Relaxed structures: KB3S5

A uniaxial stress strained KB3S5 along [010]. Positive strain is tensile. Indices refer to the conventional cell of the ordered crystal (P1). The atoms and the rest of the lattice relaxed, so that the only stress is the imposed one.

KB3S5 (P1), relaxed in BEEF-vdW (VASP):
9
Lattice="-1.9807 -0.0017 5.1395 6.1043 0.0163 0.0184 -0.5685 6.1695 -1.4007" pbc="T T T"
K 0.032 0.018 0.016
B 2.262 4.069 -0.038
S 0.646 3.492 0.406
S 3.688 4.21 1.099
B 3.611 2.691 2.124
B 0.613 3.029 2.277
S -0.924 1.85 2.556
S 2.116 1.86 2.699
S 0.554 4.663 3.364

KB3S5 (P1), relaxed in r2SCAN+D3(BJ) (our DFT code):
9
Lattice="-1.9759 -0.0016 5.0901 6.0527 0.105 0.0039 -0.4706 5.8487 -1.3492" pbc="T T T"
K 6.007 0.121 0.004
B 2.285 3.94 -0.035
S 0.685 3.328 0.406
S 3.703 4.108 1.093
B 3.645 2.602 2.124
B 0.659 2.891 2.274
S -0.84 1.697 2.575
S 2.171 1.758 2.707
S 0.572 4.531 3.326

KB3S5 (P1), -2.4% uniaxial strain along [010], relaxed in HSE06 (our DFT code) (doubtful: two programs disagree under PBEsol):
9
Lattice="-1.9559 0.0333 5.1096 5.9134 -0.0242 -0.0255 -0.5798 6.2789 -1.3594" pbc="T T T"
K 0.059 0.035 0.033
B 2.173 4.107 -0.048
S 0.57 3.515 0.382
S 3.544 4.303 1.137
B 3.461 2.752 2.098
B 0.549 3.085 2.252
S -0.931 1.909 2.545
S 1.998 1.909 2.664
S 0.512 4.712 3.33

KB3S5 (P1), -2.4% uniaxial strain along [010], relaxed in PBEsol (our DFT code) (doubtful: two programs disagree under PBEsol):
9
Lattice="-1.9581 0.0362 5.0678 5.8839 -0.0045 -0.0394 -0.5531 6.0718 -1.3328" pbc="T T T"
B 2.169 4.017 -0.059
K 0.049 0.023 0.05
S 0.566 3.395 0.361
S 3.547 4.215 1.122
B 3.453 2.665 2.087
B 0.55 2.987 2.236
S -0.911 1.802 2.553
S 1.997 1.814 2.661
S 0.507 4.628 3.279

KB3S5 (P1), -2.4% uniaxial strain along [010], relaxed in r2SCAN (our DFT code) (doubtful: two programs disagree under PBEsol):
9
Lattice="-1.9734 0.0387 5.1082 5.9255 0.0088 -0.0414 -0.5429 6.1238 -1.3352" pbc="T T T"
B 2.19 4.05 -0.05
K 0.044 0.033 0.041
S 0.587 3.442 0.378
S 3.561 4.252 1.139
B 3.486 2.698 2.103
B 0.563 3.015 2.256
S -0.911 1.829 2.56
S 2.026 1.847 2.677
S 0.519 4.658 3.326

KB3S5 (P1), -2.4% uniaxial strain along [010], relaxed in BEEF-vdW (VASP):
9
Lattice="-1.969 0.0247 5.1395 5.9573 -0.0197 -0.024 -0.5797 6.2428 -1.3764" pbc="T T T"
B 2.189 4.098 -0.054
K 0.07 0.036 0.041
S 0.579 3.502 0.381
S 3.569 4.279 1.133
B 3.486 2.724 2.104
B 0.555 3.061 2.261
S -0.938 1.881 2.555
S 2.016 1.876 2.677
S 0.521 4.702 3.349

KB3S5 (P1), -2.4% uniaxial strain along [010], relaxed in r2SCAN+D3(BJ) (our DFT code):
9
Lattice="-1.9661 0.0217 5.088 5.907 0.0771 -0.0402 -0.4697 5.9347 -1.3228" pbc="T T T"
K -0.004 0.039 0.029
B 2.217 3.979 -0.05
S 0.623 3.349 0.379
S 3.587 4.192 1.132
B 3.525 2.644 2.101
B 0.607 2.93 2.255
S -0.848 1.734 2.576
S 2.077 1.777 2.674
S 0.548 4.575 3.31

KB3S5 (P1), -1.2% uniaxial strain along [010], relaxed in HSE06 (our DFT code):
9
Lattice="-1.9581 0.0311 5.1003 5.9813 -0.2084 -0.0025 -0.7833 6.3163 -1.4337" pbc="T T T"
B 2.108 4.044 -0.07
K 0.204 0.012 0.08
S 0.482 3.51 0.353
S 3.506 4.155 1.094
B 3.373 2.611 2.06
B 0.439 3.047 2.212
S -1.097 1.917 2.481
S 1.867 1.826 2.621
S 0.447 4.664 3.303

KB3S5 (P1), -1.2% uniaxial strain along [010], relaxed in PBEsol (our DFT code):
9
Lattice="-1.9629 0.0421 5.053 5.9552 -0.2733 -0.0178 -0.8462 6.1445 -1.4301" pbc="T T T"
K -0.6 6.131 -1.319
B 2.063 3.937 -0.095
S 0.429 3.39 0.313
S 3.472 4.018 1.061
B 3.308 2.475 2.029
B 0.384 2.946 2.176
S -1.149 1.82 2.458
S 1.795 1.717 2.612
S 0.4 4.578 3.237

KB3S5 (P1), -1.2% uniaxial strain along [010], relaxed in r2SCAN (our DFT code):
9
Lattice="-1.9834 0.0338 5.0995 5.9915 -0.1326 -0.0288 -0.7029 6.1498 -1.3944" pbc="T T T"
B 2.143 3.999 -0.071
K 0.146 0.016 0.073
S 0.52 3.437 0.354
S 3.539 4.132 1.097
B 3.425 2.585 2.068
B 0.48 2.983 2.222
S -1.041 1.83 2.506
S 1.931 1.783 2.647
S 0.46 4.617 3.3

KB3S5 (P1), -1.2% uniaxial strain along [010], relaxed in BEEF-vdW (VASP):
9
Lattice="-1.9751 0.028 5.1287 6.025 -0.1819 -0.0056 -0.762 6.2689 -1.4346" pbc="T T T"
B 2.133 4.039 -0.073
K 0.192 0.013 0.08
S 0.503 3.493 0.357
S 3.539 4.145 1.092
B 3.413 2.599 2.073
B 0.459 3.029 2.228
S -1.086 1.886 2.5
S 1.905 1.809 2.651
S 0.456 4.663 3.323

KB3S5 (P1), -1.2% uniaxial strain along [010], relaxed in r2SCAN+D3(BJ) (our DFT code):
9
Lattice="-1.9717 0.0134 5.0871 5.9689 0.0835 -0.0237 -0.4927 5.9035 -1.3353" pbc="T T T"
K 5.954 0.112 -0.005
B 2.234 3.963 -0.046
S 0.637 3.342 0.387
S 3.624 4.156 1.114
B 3.562 2.626 2.108
B 0.615 2.916 2.26
S -0.858 1.72 2.571
S 2.103 1.77 2.687
S 0.544 4.559 3.313

KB3S5 (P1), +1.2% uniaxial strain along [010], relaxed in HSE06 (our DFT code) (doubtful: two programs disagree under PBEsol):
9
Lattice="-1.9755 0.0045 5.1092 6.1314 0.0362 0.0354 -0.5544 6.1725 -1.3804" pbc="T T T"
B 2.285 4.071 -0.018
S 0.674 3.504 0.428
S 3.721 4.217 1.094
B 3.651 2.718 2.135
B 0.638 3.042 2.284
S -0.905 1.87 2.551
S 2.154 1.898 2.708
S 0.563 4.663 3.356
K 4.153 0.051 5.138

KB3S5 (P1), +1.2% uniaxial strain along [010], relaxed in PBEsol (our DFT code) (doubtful: two programs disagree under PBEsol):
9
Lattice="-1.9783 0.0032 5.0731 6.1006 0.023 0.0199 -0.559 5.9536 -1.3737" pbc="T T T"
K -0.548 5.95 -1.357
B 2.266 3.96 -0.037
S 0.651 3.37 0.397
S 3.709 4.091 1.068
B 3.62 2.593 2.111
B 0.618 2.925 2.259
S -0.911 1.752 2.548
S 2.124 1.775 2.692
S 0.546 4.56 3.305

KB3S5 (P1), +1.2% uniaxial strain along [010], relaxed in r2SCAN (our DFT code) (doubtful: two programs disagree under PBEsol):
9
Lattice="-1.9917 0.0043 5.111 6.1441 0.0683 0.0209 -0.5192 5.9994 -1.3656" pbc="T T T"
B 2.302 4.001 -0.024
S 0.691 3.418 0.423
S 3.741 4.148 1.087
B 3.679 2.651 2.138
B 0.654 2.963 2.287
S -0.884 1.779 2.567
S 2.184 1.826 2.723
S 0.567 4.596 3.351
K 4.126 0.079 5.128

KB3S5 (P1), +1.2% uniaxial strain along [010], relaxed in BEEF-vdW (VASP):
9
Lattice="-1.9895 -0.0117 5.1419 6.177 0.0312 0.0362 -0.5629 6.1282 -1.4104" pbc="T T T"
K 0.011 0.01 0.001
B 2.298 4.05 -0.03
S 0.678 3.484 0.421
S 3.745 4.171 1.079
B 3.672 2.672 2.134
B 0.641 3.012 2.287
S -0.919 1.833 2.558
S 2.165 1.852 2.715
S 0.567 4.642 3.374

KB3S5 (P1), +1.2% uniaxial strain along [010], relaxed in r2SCAN+D3(BJ) (our DFT code):
9
Lattice="-1.9828 -0.014 5.0945 6.1251 0.1108 0.0237 -0.4722 5.8026 -1.3656" pbc="T T T"
B 2.317 3.914 -0.029
S 0.714 3.315 0.42
S 3.761 4.056 1.07
B 3.702 2.571 2.132
B 0.682 2.868 2.283
S -0.841 1.676 2.575
S 2.215 1.742 2.722
S 0.582 4.502 3.336
K 4.081 0.102 5.102

KB3S5 (P1), +2.4% uniaxial strain along [010], relaxed in HSE06 (our DFT code) (doubtful: two programs disagree under PBEsol):
9
Lattice="-1.985 -0.0039 5.1095 6.203 0.0163 0.0526 -0.5818 6.1486 -1.4011" pbc="T T T"
B 2.304 4.045 -0.016
S 0.686 3.498 0.434
S 3.761 4.162 1.071
B 3.685 2.68 2.135
B 0.643 3.023 2.285
S -0.93 1.859 2.541
S 2.173 1.877 2.712
S 0.564 4.638 3.359
K -1.979 0 5.1

KB3S5 (P1), +2.4% uniaxial strain along [010], relaxed in PBEsol (our DFT code) (doubtful: two programs disagree under PBEsol):
9
Lattice="-1.9836 -0.0086 5.0794 6.1729 0.0916 0.0423 -0.5022 5.8857 -1.3675" pbc="T T T"
B 2.326 3.95 -0.019
S 0.715 3.357 0.426
S 3.792 4.079 1.056
B 3.722 2.607 2.138
B 0.682 2.91 2.285
S -0.861 1.727 2.569
S 2.222 1.789 2.728
S 0.58 4.542 3.326
K 3.631 5.957 3.74

KB3S5 (P1), +2.4% uniaxial strain along [010], relaxed in r2SCAN (our DFT code) (doubtful: two programs disagree under PBEsol):
9
Lattice="-2.0034 -0.0027 5.1134 6.2157 0.0577 0.0353 -0.5378 5.965 -1.3817" pbc="T T T"
B 2.325 3.975 -0.021
S 0.708 3.408 0.431
S 3.786 4.094 1.063
B 3.72 2.616 2.14
B 0.665 2.944 2.291
S -0.901 1.764 2.561
S 2.212 1.808 2.733
S 0.567 4.571 3.357
K 3.645 6.018 3.754

KB3S5 (P1), +2.4% uniaxial strain along [010], relaxed in BEEF-vdW (VASP):
9
Lattice="-1.9985 -0.0224 5.1454 6.2493 0.0498 0.0546 -0.5532 6.086 -1.4205" pbc="T T T"
B 2.335 4.031 -0.022
S 0.712 3.476 0.436
S 3.804 4.133 1.06
B 3.734 2.656 2.145
B 0.671 2.997 2.298
S -0.912 1.816 2.56
S 2.218 1.845 2.732
S 0.581 4.621 3.385
K 4.239 0.028 5.185

KB3S5 (P1), +2.4% uniaxial strain along [010], relaxed in r2SCAN+D3(BJ) (our DFT code):
9
Lattice="-1.9931 -0.0248 5.0986 6.1967 0.1122 0.0401 -0.4814 5.761 -1.3832" pbc="T T T"
B 2.344 3.888 -0.025
S 0.736 3.304 0.43
S 3.811 4.003 1.044
B 3.751 2.541 2.135
B 0.699 2.848 2.288
S -0.849 1.657 2.572
S 2.251 1.728 2.734
S 0.586 4.475 3.344
K 3.65 5.843 3.729

KB3S5 (P1), +2.4% uniaxial strain along [010], other dimensions held, relaxed in HSE06 (our DFT code) (doubtful: two programs disagree under PBEsol):
9
Lattice="-2.0149 0.0122 5.1068 6.2043 0.0031 0.0171 -0.59 6.2139 -1.3799" pbc="T T T"
B 2.292 4.077 -0.022
S 0.67 3.536 0.426
S 3.745 4.201 1.069
B 3.669 2.711 2.121
B 0.623 3.06 2.279
S -0.946 1.891 2.537
S 2.156 1.915 2.705
S 0.533 4.677 3.348
K -2.012 0.018 5.099

KB3S5 (P1), +2.4% uniaxial strain along [010], other dimensions held, relaxed in PBEsol (our DFT code) (doubtful: two programs disagree under PBEsol):
9
Lattice="-2.0185 0.0154 5.0684 6.1732 0.0042 0.0004 -0.581 6.0014 -1.3613" pbc="T T T"
K 5.589 5.995 -1.354
B 2.278 3.977 -0.037
S 0.656 3.404 0.4
S 3.74 4.093 1.046
B 3.651 2.606 2.105
B 0.613 2.952 2.26
S -0.938 1.779 2.54
S 2.141 1.813 2.701
S 0.516 4.587 3.298

KB3S5 (P1), +2.4% uniaxial strain along [010], other dimensions held, relaxed in r2SCAN (our DFT code) (doubtful: two programs disagree under PBEsol):
9
Lattice="-2.033 0.0145 5.1085 6.2171 0.0427 0 -0.5477 6.0445 -1.3583" pbc="T T T"
B 2.312 4.014 -0.026
S 0.691 3.452 0.423
S 3.768 4.143 1.065
B 3.702 2.654 2.127
B 0.643 2.987 2.284
S -0.919 1.802 2.556
S 2.192 1.851 2.724
S 0.537 4.617 3.345
K 4.158 0.059 5.101

KB3S5 (P1), +2.4% uniaxial strain along [010], other dimensions held, relaxed in BEEF-vdW (VASP):
9
Lattice="-2.028 -0.0021 5.1394 6.2506 0.027 0.0194 -0.5709 6.1642 -1.3968" pbc="T T T"
B 2.318 4.068 -0.027
S 0.691 3.518 0.427
S 3.782 4.178 1.062
B 3.71 2.687 2.13
B 0.644 3.038 2.29
S -0.937 1.854 2.554
S 2.192 1.884 2.722
S 0.548 4.666 3.372
K 4.221 0.029 5.153

KB3S5 (P1), +2.4% uniaxial strain along [010], other dimensions held, relaxed in r2SCAN+D3(BJ) (our DFT code):
9
Lattice="-2.0219 -0.0034 5.0906 6.1981 0.1116 0.0057 -0.4781 5.8459 -1.3486" pbc="T T T"
B 2.338 3.938 -0.025
S 0.727 3.353 0.425
S 3.797 4.073 1.054
B 3.742 2.596 2.129
B 0.686 2.899 2.286
S -0.857 1.701 2.57
S 2.242 1.783 2.73
S 0.563 4.533 3.333
K 4.103 0.108 5.075
